Relaxed structures: CaLaPd2As2

One point defect at a time was put into CaLaPd2As2: Ca vacancy; As vacancy; Pd vacancy. The perfect cell has 24 atoms. Its lattice was held, and the atoms relaxed.

CaLaPd2As2 (P-3m1), relaxed in r2SCAN+SOC:
{"group": "P-3m1", "cell": {"a": 4.311, "c": 8.159}, "sites": [["As", "2d", "1/3", "2/3", 0.7484], ["Ca", "1a", 0, 0, 0], ["La", "1b", 0, 0, 0.5], ["Pd", "2d", "1/3", "2/3", 0.2405]]}

A neutral Ca vacancy in CaLaPd2As2 (P-3m1), 24-atom cell, relaxed in r2SCAN:
{"group": "P-3m1", "cell": {"a": 8.623, "c": 8.16}, "sites": [["As", "2d", "1/3", "2/3", 0.7492], ["As", "6i", 0.1674, 0.3348, 0.2531], ["Ca", "3e", 0, 0.5, 0], ["La", "1b", 0, 0, 0.5], ["La", "3f", 0, 0.5, 0.5], ["Pd", "2d", "1/3", "2/3", 0.2444], ["Pd", "6i", 0.1656, 0.3311, 0.7674]]}

A neutral Ca vacancy in CaLaPd2As2 (P-3m1), 24-atom cell, relaxed in PBEsol:
{"group": "P-3m1", "cell": {"a": 8.55, "c": 8.045}, "sites": [["As", "2d", "1/3", "2/3", 0.7468], ["As", "6i", 0.1668, 0.3337, 0.2529], ["Ca", "3e", 0, 0.5, 0], ["La", "1b", 0, 0, 0.5], ["La", "3f", 0, 0.5, 0.5], ["Pd", "2d", "1/3", "2/3", 0.2437], ["Pd", "6i", 0.1657, 0.3315, 0.7678]]}

A neutral Ca vacancy in CaLaPd2As2 (P-3m1), 24-atom cell, relaxed in r2SCAN+SOC:
{"group": "P-3m1", "cell": {"a": 8.622, "c": 8.159}, "sites": [["As", "2d", "1/3", "2/3", 0.2507], ["As", "6i", 0.1674, 0.3348, 0.747], ["Ca", "3e", 0, 0.5, 0], ["La", "1b", 0, 0, 0.5], ["La", "3f", 0, 0.5, 0.5], ["Pd", "2d", "1/3", "2/3", 0.7556], ["Pd", "6i", 0.1656, 0.3311, 0.2328]]}

A neutral As vacancy in CaLaPd2As2 (P-3m1), 24-atom cell, relaxed in r2SCAN:
{"group": "P3m1", "cell": {"a": 8.623, "c": 8.16}, "sites": [["As", "1a", 0, 0, 0.7458], ["As", "3d", 0.3434, 0.1717, 0.249], ["As", "3d", 0.5001, 0.0003, 0.748], ["Ca", "1c", "2/3", "1/3", 0.0081], ["Ca", "3d", 0.1606, 0.3211, 0.0008], ["La", "1c", "2/3", "1/3", 0.4839], ["La", "3d", 0.1655, 0.331, 0.4963], ["Pd", "1a", 0, 0, 0.2476], ["Pd", "1b", "1/3", "2/3", 0.7646], ["Pd", "3d", 0.1131, 0.5565, 0.2485], ["Pd", "3d", 0.3353, 0.1676, 0.7565]]}

A neutral As vacancy in CaLaPd2As2 (P-3m1), 24-atom cell, relaxed in PBEsol:
{"group": "P3m1", "cell": {"a": 8.55, "c": 8.045}, "sites": [["As", "1a", 0, 0, 0.7417], ["As", "3d", 0.3433, 0.1716, 0.2495], ["As", "3d", 0.5001, 0.0002, 0.7454], ["Ca", "1c", "2/3", "1/3", 0.008], ["Ca", "3d", 0.1608, 0.3216, 0.0004], ["La", "1c", "2/3", "1/3", 0.4854], ["La", "3d", 0.1658, 0.3315, 0.4972], ["Pd", "1a", 0, 0, 0.248], ["Pd", "1b", "1/3", "2/3", 0.767], ["Pd", "3d", 0.11, 0.555, 0.2489], ["Pd", "3d", 0.3353, 0.1676, 0.7576]]}

A neutral As vacancy in CaLaPd2As2 (P-3m1), 24-atom cell, relaxed in r2SCAN+SOC:
{"group": "P3m1", "cell": {"a": 8.622, "c": 8.159}, "sites": [["As", "1a", 0, 0, 0.2542], ["As", "3d", 0.3433, 0.1717, 0.751], ["As", "3d", 0.5001, 0.0003, 0.2518], ["Ca", "1c", "2/3", "1/3", 0.9921], ["Ca", "3d", 0.1605, 0.321, 0.9993], ["La", "1c", "2/3", "1/3", 0.516], ["La", "3d", 0.1655, 0.3309, 0.5036], ["Pd", "1a", 0, 0, 0.7522], ["Pd", "1b", "1/3", "2/3", 0.2355], ["Pd", "3d", 0.1133, 0.5567, 0.7514], ["Pd", "3d", 0.3353, 0.1677, 0.2437]]}

A neutral Pd vacancy in CaLaPd2As2 (P-3m1), 24-atom cell, relaxed in r2SCAN:
{"group": "P3m1", "cell": {"a": 8.623, "c": 8.16}, "sites": [["As", "1a", 0, 0, 0.7501], ["As", "1b", "1/3", "2/3", 0.257], ["As", "3d", 0.0022, 0.5011, 0.7486], ["As", "3d", 0.333, 0.1665, 0.2517], ["Ca", "1c", "2/3", "1/3", 0.9958], ["Ca", "3d", 0.1685, 0.337, 0.9992], ["La", "1c", "2/3", "1/3", 0.4998], ["La", "3d", 0.1667, 0.3333, 0.5013], ["Pd", "1a", 0, 0, 0.2404], ["Pd", "3d", 0.0007, 0.5003, 0.2392], ["Pd", "3d", 0.3336, 0.1668, 0.7588]]}

A neutral Pd vacancy in CaLaPd2As2 (P-3m1), 24-atom cell, relaxed in PBEsol:
{"group": "P3m1", "cell": {"a": 8.55, "c": 8.045}, "sites": [["As", "1a", 0, 0, 0.7487], ["As", "1b", "1/3", "2/3", 0.26], ["As", "3d", 0.0026, 0.5013, 0.7479], ["As", "3d", 0.333, 0.1665, 0.2545], ["Ca", "1c", "2/3", "1/3", 0.9959], ["Ca", "3d", 0.1683, 0.3365, 0.9997], ["La", "1c", "2/3", "1/3", 0.4988], ["La", "3d", 0.1666, 0.3332, 0.501], ["Pd", "1a", 0, 0, 0.2387], ["Pd", "3d", 0.0008, 0.5004, 0.2373], ["Pd", "3d", 0.3338, 0.1669, 0.7589]]}

A neutral Pd vacancy in CaLaPd2As2 (P-3m1), 24-atom cell, relaxed in r2SCAN+SOC:
{"group": "P3m1", "cell": {"a": 8.622, "c": 8.159}, "sites": [["As", "1a", 0, 0, 0.2496], ["As", "1b", "1/3", "2/3", 0.743], ["As", "3d", 0.0022, 0.5011, 0.2514], ["As", "3d", 0.333, 0.1665, 0.7484], ["Ca", "1c", "2/3", "1/3", 0.0042], ["Ca", "3d", 0.1685, 0.3371, 0.0008], ["La", "1c", "2/3", "1/3", 0.5002], ["La", "3d", 0.1667, 0.3333, 0.4986], ["Pd", "1a", 0, 0, 0.7595], ["Pd", "3d", 0.0006, 0.5003, 0.7606], ["Pd", "3d", 0.3336, 0.1668, 0.2413]]}
